Crystal record: In2Ga4Te3S3 (Cm)

The starting structure is that of GaTe (C2/m), with 1/2 of the Te replaced by S and 1/3 of the Ga replaced by In in one ordered arrangement.

r2SCAN+D3(BJ): meta-GGA DFT (our DFT code), gave the structure
HSE06+D3(BJ): hybrid DFT (our DFT code), at the r2SCAN+D3(BJ) geometry
rVV10: plane-wave DFT (our DFT code), relaxed for itself

Computing times, on virtual CPUs of a shared AMD EPYC server
Method | k-points | One run
r2SCAN+D3(BJ) (our DFT code) | 7×7×3 | 2 min on 2 CPUs
r2SCAN+D3(BJ) (VASP) | 7×7×3 | not given
rVV10 (our DFT code) | 7×7×3 | 2.8 min on 1 CPU
r2SCAN+D3(BJ)-ATM (our DFT code) | 7×7×3 | 61 s on 2 CPUs
HSE06+D3(BJ) (our DFT code) | 4×4×2 | 1.9 min on 2 CPUs
One run is the wall time to compute the 12-atom cell from scratch, at fixed geometry with those k-points, plus any analysis of its bands, orbitals and charges, which differs between methods. Semilocal runs correct the energies, forces and stresses of HSE06+D3(BJ) (our DFT code) for a coarse k-mesh, and a single run's time leaves them out.

Spin-orbit coupling is left out of the properties listed below, though the crystal holds Te. The formation energy's elemental references include the S8 molecule. The HSE06+D3(BJ) k-mesh is coarse, which can put its gap about 0.05 eV off.

Property | r2SCAN+D3(BJ) | HSE06+D3(BJ) | rVV10
Band gap (eV) | 1.55 | 1.89 | 0.72
Formation energy (eV/atom) | −0.561 | n/a | −0.463
Volume per atom (Å³) | 27.08 | n/a | 27.93
Bulk modulus (GPa) | n/a | n/a | 27
Harmonic-mean electron mass (m_e) | 0.318 | 0.289 | 0.159
Harmonic-mean hole mass (m_e) | 0.69 | 0.67 | 0.36

In r2SCAN+D3(BJ) the gap is direct; the valence edge is mainly Te p and S p.

At 0 K, rVV10 finds no imaginary vibration at the zone centre.

The crystal is monoclinic (Cm). Its primitive cell in extended XYZ format, in Å:
12
Lattice="0 -3.931 0 -8.4168 1.9655 -0.0835 2.7784 0 -9.7948" pbc="T T T"
S -3.044 -1.966 -9.112
S -0.96 0 -6.705
S 0.104 -1.966 -3.352
Ga -3.42 0 -2.742
Ga -2.317 -1.966 -6.911
Ga -0.472 -1.966 -1.095
Ga -4.457 0 -9.176
In -1.293 0 -4.207
In -4.592 -1.966 -5.654
Te -2.157 0 -0.418
Te -5.156 -1.966 -2.892
Te -6.066 0 -7.006